Relaxed structures: ZrRu3C

In ZrRu3C, every Zr atom was replaced by Sc or Ti. Each began in the structure of ZrRu3C, and the atoms and the lattice relaxed within its symmetry.

ZrRu3C (Pm-3m), relaxed in SOGGA (VASP):
{"group": "Pm-3m", "cell": {"a": 4.038}, "sites": [["C", "1b", 0.5, 0.5, 0.5], ["Ru", "3c", 0, 0.5, 0.5], ["Zr", "1a", 0, 0, 0]]}

ZrRu3C (Pm-3m), relaxed in optB86b-vdW (VASP):
{"group": "Pm-3m", "cell": {"a": 4.072}, "sites": [["C", "1b", 0.5, 0.5, 0.5], ["Ru", "3c", 0, 0.5, 0.5], ["Zr", "1a", 0, 0, 0]]}

ZrRu3C (Pm-3m), relaxed in LAK (VASP):
{"group": "Pm-3m", "cell": {"a": 4.123}, "sites": [["C", "1b", 0.5, 0.5, 0.5], ["Ru", "3c", 0, 0.5, 0.5], ["Zr", "1a", 0, 0, 0]]}

ScRu3C (Pm-3m), relaxed in r2SCAN (our DFT code):
{"group": "Pm-3m", "cell": {"a": 4.056}, "sites": [["C", "1b", 0.5, 0.5, 0.5], ["Ru", "3c", 0, 0.5, 0.5], ["Sc", "1a", 0, 0, 0]]}

ScRu3C (Pm-3m), relaxed in PBEsol (our DFT code):
{"group": "Pm-3m", "cell": {"a": 4.032}, "sites": [["C", "1b", 0.5, 0.5, 0.5], ["Ru", "3c", 0, 0.5, 0.5], ["Sc", "1a", 0, 0, 0]]}

ScRu3C (Pm-3m), relaxed in SOGGA (VASP):
{"group": "Pm-3m", "cell": {"a": 4.023}, "sites": [["C", "1b", 0.5, 0.5, 0.5], ["Ru", "3c", 0, 0.5, 0.5], ["Sc", "1a", 0, 0, 0]]}

ScRu3C (Pm-3m), relaxed in optB86b-vdW (VASP):
{"group": "Pm-3m", "cell": {"a": 4.056}, "sites": [["C", "1b", 0.5, 0.5, 0.5], ["Ru", "3c", 0, 0.5, 0.5], ["Sc", "1a", 0, 0, 0]]}

ScRu3C (Pm-3m), relaxed in LAK (VASP):
{"group": "Pm-3m", "cell": {"a": 4.107}, "sites": [["C", "1b", 0.5, 0.5, 0.5], ["Ru", "3c", 0, 0.5, 0.5], ["Sc", "1a", 0, 0, 0]]}

ScRu3C (Pm-3m), relaxed in HSE06 (our DFT code):
{"group": "Pm-3m", "cell": {"a": 4.033}, "sites": [["C", "1b", 0.5, 0.5, 0.5], ["Ru", "3c", 0, 0.5, 0.5], ["Sc", "1a", 0, 0, 0]]}

TiRu3C (Pm-3m), relaxed in PBEsol (our DFT code):
{"group": "Pm-3m", "cell": {"a": 3.979}, "sites": [["C", "1b", 0.5, 0.5, 0.5], ["Ru", "3c", 0, 0.5, 0.5], ["Ti", "1a", 0, 0, 0]]}

TiRu3C (Pm-3m), relaxed in SOGGA (VASP):
{"group": "Pm-3m", "cell": {"a": 3.969}, "sites": [["C", "1b", 0.5, 0.5, 0.5], ["Ru", "3c", 0, 0.5, 0.5], ["Ti", "1a", 0, 0, 0]]}

TiRu3C (Pm-3m), relaxed in optB86b-vdW (VASP):
{"group": "Pm-3m", "cell": {"a": 4.002}, "sites": [["C", "1b", 0.5, 0.5, 0.5], ["Ru", "3c", 0, 0.5, 0.5], ["Ti", "1a", 0, 0, 0]]}

TiRu3C (Pm-3m), relaxed in LAK (VASP):
{"group": "Pm-3m", "cell": {"a": 4.046}, "sites": [["C", "1b", 0.5, 0.5, 0.5], ["Ru", "3c", 0, 0.5, 0.5], ["Ti", "1a", 0, 0, 0]]}

TiRu3C (Pm-3m), relaxed in HSE06 (our DFT code):
{"group": "Pm-3m", "cell": {"a": 3.973}, "sites": [["C", "1b", 0.5, 0.5, 0.5], ["Ru", "3c", 0, 0.5, 0.5], ["Ti", "1a", 0, 0, 0]]}

TiRu3C (Pm-3m), held on the lattice of ZrRu3C, relaxed in r2SCAN (our DFT code):
{"group": "Pm-3m", "cell": {"a": 4.072}, "sites": [["C", "1b", 0.5, 0.5, 0.5], ["Ru", "3c", 0, 0.5, 0.5], ["Ti", "1a", 0, 0, 0]]}

TiRu3C (Pm-3m), held on the lattice of ZrRu3C, relaxed in PBEsol (our DFT code):
{"group": "Pm-3m", "cell": {"a": 4.048}, "sites": [["C", "1b", 0.5, 0.5, 0.5], ["Ru", "3c", 0, 0.5, 0.5], ["Ti", "1a", 0, 0, 0]]}

TiRu3C (Pm-3m), held on the lattice of ZrRu3C, relaxed in SOGGA (VASP):
{"group": "Pm-3m", "cell": {"a": 4.038}, "sites": [["C", "1b", 0.5, 0.5, 0.5], ["Ru", "3c", 0, 0.5, 0.5], ["Ti", "1a", 0, 0, 0]]}

TiRu3C (Pm-3m), held on the lattice of ZrRu3C, relaxed in optB86b-vdW (VASP):
{"group": "Pm-3m", "cell": {"a": 4.072}, "sites": [["C", "1b", 0.5, 0.5, 0.5], ["Ru", "3c", 0, 0.5, 0.5], ["Ti", "1a", 0, 0, 0]]}

TiRu3C (Pm-3m), held on the lattice of ZrRu3C, relaxed in LAK (VASP):
{"group": "Pm-3m", "cell": {"a": 4.123}, "sites": [["C", "1b", 0.5, 0.5, 0.5], ["Ru", "3c", 0, 0.5, 0.5], ["Ti", "1a", 0, 0, 0]]}

TiRu3C (Pm-3m), held on the lattice of ZrRu3C, relaxed in HSE06 (our DFT code):
{"group": "Pm-3m", "cell": {"a": 4.046}, "sites": [["C", "1b", 0.5, 0.5, 0.5], ["Ru", "3c", 0, 0.5, 0.5], ["Ti", "1a", 0, 0, 0]]}
